Relaxed structures: Zr3Ti4NbN8

The amount of S in Zr3Ti4NbN8 was varied, by putting it in place of one N atom (site 3 of 8) in cells of 32 and 16 atoms. In each cell the atoms and the lattice relaxed.

Zr3Ti4NbN8 (Pm), relaxed in r2SCAN (VASP):
{"group": "Pm", "cell": {"a": 5.411, "b": 3.111, "c": 10.297, "beta": 99.97}, "sites": [["N", "1a", 0.1215, 0, 0.3627], ["N", "1a", 0.3835, 0, 0.1253], ["N", "1a", 0.6264, 0, 0.8788], ["N", "1a", 0.8723, 0, 0.6349], ["N", "1b", 0.1255, 0.5, 0.8751], ["N", "1b", 0.3818, 0.5, 0.6291], ["N", "1b", 0.6235, 0.5, 0.3647], ["N", "1b", 0.8681, 0.5, 0.1297], ["Nb", "1a", 0.2606, 0, 0.7558], ["Ti", "1a", 0.7417, 0, 0.2446], ["Ti", "1b", 0.2572, 0.5, 0.2494], ["Ti", "1b", 0.5005, 0.5, 0.9994], ["Ti", "1b", 0.7369, 0.5, 0.7524], ["Zr", "1a", 0.0007, 0, 0.0027], ["Zr", "1a", 0.4995, 0, 0.4969], ["Zr", "1b", 0.0003, 0.5, 0.4985]]}

S substituting for N (site 3 of 8) in Zr3Ti4NbN8 (Pm), 6.25% S, relaxed in PBE (Quantum ESPRESSO):
32
Lattice="0 -6.3074 0 5.4555 -3.1537 -0.0165 -1.8494 3.1537 10.3248" pbc="T T T"
Ti 2.699 -1.577 0.027
Zr 5.416 -6.293 0.052
Zr 5.416 -3.168 0.052
N 4.479 -7.884 1.313
N 1.851 -6.309 1.289
N 4.465 -4.731 1.306
N 1.851 -3.152 1.289
Ti 3.58 -6.31 2.518
Ti 0.941 -4.731 2.536
Ti 3.58 -3.151 2.518
Ti 0.937 -1.577 2.581
N 2.731 -1.577 3.634
N 2.722 -4.731 3.721
N -0.011 -3.151 3.712
N -0.011 -0.003 3.712
Zr 1.865 -3.075 4.994
Zr 4.451 -1.577 4.999
Zr 1.865 -0.078 4.994
Zr -0.917 -1.577 5.121
N 3.616 -6.301 6.506
N 3.616 -3.16 6.506
N 0.928 -1.577 6.478
S 0.939 -4.731 6.617
Ti 2.699 -1.577 7.74
Ti 2.978 -4.731 7.835
Nb -0.082 -2.947 7.898
Nb -0.082 -0.207 7.898
N -0.924 1.577 9.05
N 1.773 -3.136 9.063
N 1.773 -0.017 9.063
N -0.969 -1.577 9.262
Ti 0.822 -1.577 10.306

S substituting for N (site 3 of 8) in Zr3Ti4NbN8 (Pm), 12.5% S, relaxed in PBE (Quantum ESPRESSO):
16
Lattice="0 -3.1674 0 -5.5121 0 0.0464 1.9245 0 -10.5308" pbc="T T T"
Ti -0.909 -1.584 -10.477
Zr 1.839 0 -10.445
N 0.904 -1.584 -9.179
N -1.743 0 -9.178
Ti -2.649 -1.584 -7.892
Ti 0.017 0 -7.942
N -0.832 -1.584 -6.826
N -3.611 0 -6.747
Zr -1.68 0 -5.532
Zr 0.914 -1.584 -5.45
N 0.06 0 -3.931
S -2.642 -1.584 -3.77
Ti -0.567 -1.584 -2.578
Nb -3.851 0 -2.292
N -1.905 0 -1.171
N -4.608 -1.584 -1.041

S substituting for N (site 3 of 8) in Zr3Ti4NbN8 (Pm), 12.5% S, relaxed in r2SCAN (VASP):
16
Lattice="0 -3.1625 0 -5.4993 0 0.0443 1.9161 0 -10.526" pbc="T T T"
Ti -0.902 -1.581 -10.474
Zr 1.834 0 -10.439
N 0.899 -1.581 -9.177
N -1.741 0 -9.176
Ti -2.645 -1.581 -7.884
Ti 0.012 0 -7.934
N -0.833 -1.581 -6.827
N -3.607 0 -6.749
Zr 0.907 -1.581 -5.454
Zr -1.678 0 -5.533
N 0.057 0 -3.951
S -2.639 -1.581 -3.771
Ti -0.557 -1.581 -2.574
Nb -3.862 0 -2.304
N -1.907 0 -1.151
N -4.588 -1.581 -1.026
